Trigonal Zr2SSeTe2 from first principles

Zr2SSeTe2 was modelled from Hf2SSeTe2 (P3m1; itself made from HfSe2 by substitution) by rearranging the Se and Te atoms into a pattern of space group P3m1, then replacing Hf by Zr.

VASP relaxed the cell in PBE+D3(BJ), with PBE PAW potentials (S, Se, Zr_sv, Te), a 450 eV cutoff, Gaussian smearing of 0.1 eV.

Computing times, on virtual CPUs of a shared server
Method | k-points | One run
PBE+D3(BJ) (VASP) | 10×10×1 | 4.4 min on 1 CPU
One run is the wall time to compute the 12-atom cell from scratch, at fixed geometry with those k-points, plus any analysis of its bands, orbitals and charges, which differs between methods.

The density of states is a broadened average over interpolated bands, and can be 20% or more from the value at the Fermi level itself. The formation energy's elemental references include the S8 molecule.

The crystal is trigonal, P3m1 (No. 156), with a = 3.778 Å, c = 25.070 Å. Its sites are S 1b (1/3, 2/3, 0.8201), 1b (1/3, 2/3, 0.3065); Se 1a (0, 0, 0.9335), 1b (1/3, 2/3, 0.0599); Te 1a (0, 0, 0.4229), 1a (0, 0, 0.6910), 1a (0, 0, 0.1771), 1b (1/3, 2/3, 0.5724); Zr 1c (2/3, 1/3, 0.9966), 1c (2/3, 1/3, 0.4978), 1c (2/3, 1/3, 0.7681), 1c (2/3, 1/3, 0.2540).

Property | PBE+D3(BJ)
Formation energy (eV/atom) | −1.188
Volume per atom (Å³) | 25.83
Density of states within 0.4 eV of E_F (states/eV per atom) | 0.28

It has no band gap in PBE+D3(BJ), and the states at the Fermi level are mainly Zr d and Te p.